Relaxed structures: CdHgSSe

Biaxial strain was applied to CdHgSSe in the (001) plane. Positive strain is tensile. Indices refer to the conventional cell of the ordered crystal (Pmm2). On the tetragonal axes of the simpler crystal in which S and Se aren't told apart, (001) is of the type {001}. The atoms and the rest of the lattice relaxed, so that the only stress is the imposed one.

CdHgSSe (Pmm2), relaxed in RPBE (ABINIT):
{"group": "Pmm2", "cell": {"a": 4.371, "b": 4.38, "c": 6.176}, "sites": [["Cd", "1d", 0.5, 0.5, 0.5121], ["Hg", "1a", 0, 0, 0.9887], ["S", "1b", 0, 0.5, 0.7458], ["Se", "1c", 0.5, 0, 0.2535]]}

CdHgSSe (Pmm2), relaxed in MS2 (VASP):
{"group": "Pmm2", "cell": {"a": 4.26, "b": 4.268, "c": 6.01}, "sites": [["Cd", "1d", 0.5, 0.5, 0.4877], ["Hg", "1a", 0, 0, 0.0097], ["S", "1c", 0.5, 0, 0.2538], ["Se", "1b", 0, 0.5, 0.7489]]}

CdHgSSe (Pmm2), relaxed in vdW-DF-cx (SIESTA):
{"group": "Pmm2", "cell": {"a": 4.257, "b": 4.264, "c": 5.894}, "sites": [["Cd", "1d", 0.5, 0.5, 0.5138], ["Hg", "1a", 0, 0, 0.9854], ["S", "1b", 0, 0.5, 0.7483], ["Se", "1c", 0.5, 0, 0.2525]]}

CdHgSSe (Pmm2), +1.2% biaxial strain in the (001) plane, relaxed in r2SCAN (VASP):
{"group": "Pmm2", "cell": {"a": 4.326, "b": 4.331, "c": 5.903}, "sites": [["Cd", "1d", 0.5, 0.5, 0.5126], ["Hg", "1a", 0, 0, 0.9877], ["S", "1b", 0, 0.5, 0.7464], ["Se", "1c", 0.5, 0, 0.2532]]}

CdHgSSe (Pmm2), +1.2% biaxial strain in the (001) plane, relaxed in PBE (VASP):
{"group": "Pmm2", "cell": {"a": 4.366, "b": 4.374, "c": 5.986}, "sites": [["Cd", "1d", 0.5, 0.5, 0.5126], ["Hg", "1a", 0, 0, 0.9879], ["S", "1b", 0, 0.5, 0.7462], ["Se", "1c", 0.5, 0, 0.2534]]}

CdHgSSe (Pmm2), +1.2% biaxial strain in the (001) plane, relaxed in MS2 (VASP):
{"group": "Pmm2", "cell": {"a": 4.31, "b": 4.321, "c": 5.901}, "sites": [["Cd", "1d", 0.5, 0.5, 0.4878], ["Hg", "1a", 0, 0, 0.0095], ["S", "1c", 0.5, 0, 0.2539], ["Se", "1b", 0, 0.5, 0.7488]]}

CdHgSSe (Pmm2), +1.2% biaxial strain in the (001) plane, relaxed in vdW-DF-cx (SIESTA):
{"group": "Pmm2", "cell": {"a": 4.31, "b": 4.315, "c": 5.77}, "sites": [["Cd", "1d", 0.5, 0.5, 0.5143], ["Hg", "1a", 0, 0, 0.9848], ["S", "1b", 0, 0.5, 0.7482], ["Se", "1c", 0.5, 0, 0.2526]]}

CdHgSSe (Pmm2), +2.4% biaxial strain in the (001) plane, relaxed in r2SCAN (VASP):
{"group": "Pmm2", "cell": {"a": 4.377, "b": 4.383, "c": 5.789}, "sites": [["Cd", "1d", 0.5, 0.5, 0.513], ["Hg", "1a", 0, 0, 0.9875], ["S", "1b", 0, 0.5, 0.7462], ["Se", "1c", 0.5, 0, 0.2533]]}

CdHgSSe (Pmm2), +2.4% biaxial strain in the (001) plane, relaxed in PBE (VASP):
{"group": "Pmm2", "cell": {"a": 4.418, "b": 4.426, "c": 5.877}, "sites": [["Cd", "1d", 0.5, 0.5, 0.5127], ["Hg", "1a", 0, 0, 0.9878], ["S", "1b", 0, 0.5, 0.7461], ["Se", "1c", 0.5, 0, 0.2534]]}

CdHgSSe (Pmm2), +2.4% biaxial strain in the (001) plane, relaxed in MS2 (VASP):
{"group": "Pmm2", "cell": {"a": 4.361, "b": 4.372, "c": 5.786}, "sites": [["Cd", "1d", 0.5, 0.5, 0.4876], ["Hg", "1a", 0, 0, 0.0096], ["S", "1c", 0.5, 0, 0.254], ["Se", "1b", 0, 0.5, 0.7488]]}

CdHgSSe (Pmm2), +2.4% biaxial strain in the (001) plane, relaxed in vdW-DF-cx (SIESTA):
{"group": "Pmm2", "cell": {"a": 4.361, "b": 4.366, "c": 5.643}, "sites": [["Cd", "1d", 0.5, 0.5, 0.5148], ["Hg", "1a", 0, 0, 0.9843], ["S", "1b", 0, 0.5, 0.7481], ["Se", "1c", 0.5, 0, 0.2528]]}

CdHgSSe (Pmm2), +3.6% biaxial strain in the (001) plane, relaxed in r2SCAN (VASP):
{"group": "Pmm2", "cell": {"a": 4.428, "b": 4.434, "c": 5.672}, "sites": [["Cd", "1d", 0.5, 0.5, 0.5133], ["Hg", "1a", 0, 0, 0.9873], ["S", "1b", 0, 0.5, 0.746], ["Se", "1c", 0.5, 0, 0.2534]]}

CdHgSSe (Pmm2), +3.6% biaxial strain in the (001) plane, relaxed in PBE (VASP):
{"group": "Pmm2", "cell": {"a": 4.469, "b": 4.478, "c": 5.768}, "sites": [["Cd", "1d", 0.5, 0.5, 0.5131], ["Hg", "1a", 0, 0, 0.9877], ["S", "1b", 0, 0.5, 0.7458], ["Se", "1c", 0.5, 0, 0.2535]]}

CdHgSSe (Pmm2), +3.6% biaxial strain in the (001) plane, relaxed in RPBE (ABINIT):
{"group": "Pmm2", "cell": {"a": 4.527, "b": 4.537, "c": 5.869}, "sites": [["Cd", "1d", 0.5, 0.5, 0.5127], ["Hg", "1a", 0, 0, 0.9886], ["S", "1b", 0, 0.5, 0.7452], ["Se", "1c", 0.5, 0, 0.2534]]}

CdHgSSe (Pmm2), +3.6% biaxial strain in the (001) plane, relaxed in MS2 (VASP):
{"group": "Pmm2", "cell": {"a": 4.412, "b": 4.423, "c": 5.671}, "sites": [["Cd", "1d", 0.5, 0.5, 0.4865], ["Hg", "1a", 0, 0, 0.0099], ["S", "1c", 0.5, 0, 0.2546], ["Se", "1b", 0, 0.5, 0.749]]}

CdHgSSe (Pmm2), +3.6% biaxial strain in the (001) plane, relaxed in vdW-DF-cx (SIESTA):
{"group": "Pmm2", "cell": {"a": 4.412, "b": 4.417, "c": 5.507}, "sites": [["Cd", "1d", 0.5, 0.5, 0.5154], ["Hg", "1a", 0, 0, 0.9837], ["S", "1b", 0, 0.5, 0.7478], ["Se", "1c", 0.5, 0, 0.2532]]}

CdHgSSe (Pmm2), +3.6% biaxial strain in the (001) plane, other dimensions held, relaxed in r2SCAN (VASP):
{"group": "Pmm2", "cell": {"a": 4.428, "b": 4.434, "c": 6.014}, "sites": [["Cd", "1d", 0.5, 0.5, 0.5123], ["Hg", "1a", 0, 0, 0.9888], ["S", "1b", 0, 0.5, 0.746], ["Se", "1c", 0.5, 0, 0.253]]}

CdHgSSe (Pmm2), +3.6% biaxial strain in the (001) plane, other dimensions held, relaxed in PBE (VASP):
{"group": "Pmm2", "cell": {"a": 4.469, "b": 4.478, "c": 6.093}, "sites": [["Cd", "1d", 0.5, 0.5, 0.5122], ["Hg", "1a", 0, 0, 0.9889], ["S", "1b", 0, 0.5, 0.7456], ["Se", "1c", 0.5, 0, 0.2532]]}

CdHgSSe (Pmm2), +3.6% biaxial strain in the (001) plane, other dimensions held, relaxed in MS2 (VASP):
{"group": "Pmm2", "cell": {"a": 4.412, "b": 4.423, "c": 6.01}, "sites": [["Cd", "1d", 0.5, 0.5, 0.4875], ["Hg", "1a", 0, 0, 0.0087], ["S", "1c", 0.5, 0, 0.2545], ["Se", "1b", 0, 0.5, 0.7494]]}

CdHgSSe (Pmm2), +3.6% biaxial strain in the (001) plane, other dimensions held, relaxed in vdW-DF-cx (SIESTA):
{"group": "Pmm2", "cell": {"a": 4.412, "b": 4.417, "c": 5.892}, "sites": [["Cd", "1d", 0.5, 0.5, 0.5142], ["Hg", "1a", 0, 0, 0.9856], ["S", "1b", 0, 0.5, 0.7488], ["Se", "1c", 0.5, 0, 0.2515]]}
